Relaxed structures: InSe

In InSe, a fraction x of the Se atoms was replaced by S. Every composition used one cell of 8 atoms with 4 of these sites, and the atoms and the lattice relaxed.

InSe (Fm-3m), relaxed in LDA (CP2K):
{"group": "Fm-3m", "cell": {"a": 5.769}, "sites": [["In", "4a", 0, 0, 0], ["Se", "4b", 0, 0, 0.5]]}

In4Se3S (Pm-3m), relaxed in LDA (CP2K):
{"group": "Pm-3m", "cell": {"a": 5.717}, "sites": [["In", "1a", 0, 0, 0], ["In", "3c", 0, 0.5, 0.5], ["S", "1b", 0.5, 0.5, 0.5], ["Se", "3d", 0, 0, 0.5]]}

In2SeS (P4/mmm), relaxed in r2SCAN (our DFT code):
{"group": "P4/mmm", "cell": {"a": 4.09, "c": 5.711}, "sites": [["In", "1a", 0, 0, 0], ["In", "1d", 0.5, 0.5, 0.5], ["S", "1b", 0, 0, 0.5], ["Se", "1c", 0.5, 0.5, 0]]}

In2SeS (P4/mmm), relaxed in PBEsol (our DFT code):
{"group": "P4/mmm", "cell": {"a": 4.05, "c": 5.673}, "sites": [["In", "1a", 0, 0, 0], ["In", "1d", 0.5, 0.5, 0.5], ["S", "1b", 0, 0, 0.5], ["Se", "1c", 0.5, 0.5, 0]]}

In2SeS (P4/mmm), relaxed in LDA (CP2K):
{"group": "P4/mmm", "cell": {"a": 4.016, "c": 5.632}, "sites": [["In", "1a", 0, 0, 0], ["In", "1d", 0.5, 0.5, 0.5], ["S", "1b", 0, 0, 0.5], ["Se", "1c", 0.5, 0.5, 0]]}

In4SeS3 (Pm-3m), unstable to distortion according to a learned potential, relaxed in PBEsol (our DFT code):
{"group": "Pm-3m", "cell": {"a": 5.652}, "sites": [["In", "1b", 0.5, 0.5, 0.5], ["In", "3d", 0, 0, 0.5], ["S", "3c", 0, 0.5, 0.5], ["Se", "1a", 0, 0, 0]]}

In4SeS3 (Pm-3m), unstable to distortion according to a learned potential, relaxed in LDA (CP2K):
{"group": "Pm-3m", "cell": {"a": 5.607}, "sites": [["In", "1b", 0.5, 0.5, 0.5], ["In", "3d", 0, 0, 0.5], ["S", "3c", 0, 0.5, 0.5], ["Se", "1a", 0, 0, 0]]}

InS (Fm-3m), relaxed in LDA (CP2K):
{"group": "Fm-3m", "cell": {"a": 5.546}, "sites": [["In", "4a", 0, 0, 0], ["S", "4b", 0, 0, 0.5]]}
